Relaxed structures: SiN2

In SiN2, one Si atom in 16 was replaced by Ti or Rh. All runs used one cell of 48 atoms, in which the atoms and the lattice relaxed.

Ti substituting for Si in SiN2 (Pa-3), 1 in 16, relaxed in HSE06:
{"group": "R-3", "cell": {"a": 12.592, "c": 7.699}, "sites": [["N", "6c", 0, 0, 0.4051], ["N", "18f", 0.0004, 0.5002, 0.5947], ["N", "18f", 0.0207, 0.8786, 0.142], ["N", "18f", 0.0211, 0.3852, 0.1351], ["N", "18f", 0.0319, 0.8135, 0.4694], ["N", "18f", 0.0527, 0.2, 0.1998], ["Si", "9e", 0, 0.5, 0], ["Si", "18f", 0.0002, 0.2515, 0.9993], ["Si", "18f", 0.0833, 0.1676, 0.6651], ["Ti", "3a", 0, 0, 0]]}

Ti substituting for Si in SiN2 (Pa-3), 1 in 16, relaxed in PBEsol:
{"group": "R-3", "cell": {"a": 12.647, "c": 7.732}, "sites": [["N", "6c", 0, 0, 0.4051], ["N", "18f", 0.0005, 0.5002, 0.5947], ["N", "18f", 0.0208, 0.8788, 0.1419], ["N", "18f", 0.021, 0.3852, 0.1352], ["N", "18f", 0.0319, 0.8135, 0.4695], ["N", "18f", 0.0527, 0.2, 0.1998], ["Si", "9e", 0, 0.5, 0], ["Si", "18f", 0.0002, 0.2514, 0.9993], ["Si", "18f", 0.0833, 0.1675, 0.6652], ["Ti", "3a", 0, 0, 0]]}

Ti substituting for Si in SiN2 (Pa-3), 1 in 16, relaxed in r2SCAN:
{"group": "R-3", "cell": {"a": 12.647, "c": 7.732}, "sites": [["N", "6c", 0, 0, 0.4042], ["N", "18f", 0.0004, 0.5002, 0.5956], ["N", "18f", 0.0201, 0.8781, 0.1418], ["N", "18f", 0.0205, 0.3849, 0.1348], ["N", "18f", 0.0323, 0.8142, 0.4693], ["N", "18f", 0.0524, 0.2002, 0.2], ["Si", "9e", 0, 0.5, 0], ["Si", "18f", 0.0002, 0.2515, 0.9992], ["Si", "18f", 0.0833, 0.1675, 0.6651], ["Ti", "3a", 0, 0, 0]]}

Ti substituting for Si in SiN2 (Pa-3), 1 in 16, relaxed in r2SCAN+rVV10:
{"group": "R-3", "cell": {"a": 12.633, "c": 7.723}, "sites": [["N", "6c", 0, 0, 0.4041], ["N", "18f", 0.0004, 0.5002, 0.5957], ["N", "18f", 0.02, 0.8781, 0.1418], ["N", "18f", 0.0205, 0.3849, 0.1348], ["N", "18f", 0.0323, 0.8142, 0.4692], ["N", "18f", 0.0524, 0.2002, 0.2], ["Si", "9e", 0, 0.5, 0], ["Si", "18f", 0.0002, 0.2515, 0.9992], ["Si", "18f", 0.0833, 0.1675, 0.6651], ["Ti", "3a", 0, 0, 0]]}

Rh substituting for Si in SiN2 (Pa-3), 1 in 16, spin-polarized, relaxed in HSE06:
{"group": "R-3", "cell": {"a": 12.577, "c": 7.701}, "sites": [["N", "6c", 0, 0, 0.4053], ["N", "18f", 0.0005, 0.5003, 0.5946], ["N", "18f", 0.0208, 0.3851, 0.1352], ["N", "18f", 0.0218, 0.8806, 0.1414], ["N", "18f", 0.0317, 0.8133, 0.4693], ["N", "18f", 0.053, 0.2003, 0.2001], ["Rh", "3a", 0, 0, 0], ["Si", "9e", 0, 0.5, 0], ["Si", "18f", 0.0001, 0.2512, 0.9997], ["Si", "18f", 0.0834, 0.1672, 0.6652]]}

Rh substituting for Si in SiN2 (Pa-3), 1 in 16, spin-polarized, relaxed in PBEsol:
{"group": "R-3", "cell": {"a": 12.633, "c": 7.736}, "sites": [["N", "6c", 0, 0, 0.4052], ["N", "18f", 0.0005, 0.5003, 0.5946], ["N", "18f", 0.0208, 0.3851, 0.1352], ["N", "18f", 0.0219, 0.8806, 0.1413], ["N", "18f", 0.0317, 0.8133, 0.4694], ["N", "18f", 0.0531, 0.2004, 0.2002], ["Rh", "3a", 0, 0, 0], ["Si", "9e", 0, 0.5, 0], ["Si", "18f", 0.0001, 0.251, 0.9997], ["Si", "18f", 0.0833, 0.1671, 0.6654]]}

Rh substituting for Si in SiN2 (Pa-3), 1 in 16, spin-polarized, relaxed in r2SCAN:
{"group": "R-3", "cell": {"a": 12.634, "c": 7.736}, "sites": [["N", "6c", 0, 0, 0.4043], ["N", "18f", 0.0005, 0.5003, 0.5955], ["N", "18f", 0.0202, 0.3848, 0.1349], ["N", "18f", 0.0212, 0.8798, 0.1415], ["N", "18f", 0.0321, 0.8139, 0.4691], ["N", "18f", 0.0529, 0.2007, 0.2004], ["Rh", "3a", 0, 0, 0], ["Si", "9e", 0, 0.5, 0], ["Si", "18f", 0.0001, 0.2512, 0.9997], ["Si", "18f", 0.0833, 0.1672, 0.6652]]}

Rh substituting for Si in SiN2 (Pa-3), 1 in 16, spin-polarized, relaxed in r2SCAN+rVV10:
{"group": "R-3", "cell": {"a": 12.62, "c": 7.727}, "sites": [["N", "6c", 0, 0, 0.4042], ["N", "18f", 0.0005, 0.5003, 0.5956], ["N", "18f", 0.0202, 0.3848, 0.1349], ["N", "18f", 0.0212, 0.8798, 0.1415], ["N", "18f", 0.0321, 0.814, 0.4691], ["N", "18f", 0.0528, 0.2007, 0.2004], ["Rh", "3a", 0, 0, 0], ["Si", "9e", 0, 0.5, 0], ["Si", "18f", 0.0001, 0.2511, 0.9997], ["Si", "18f", 0.0833, 0.1672, 0.6652]]}
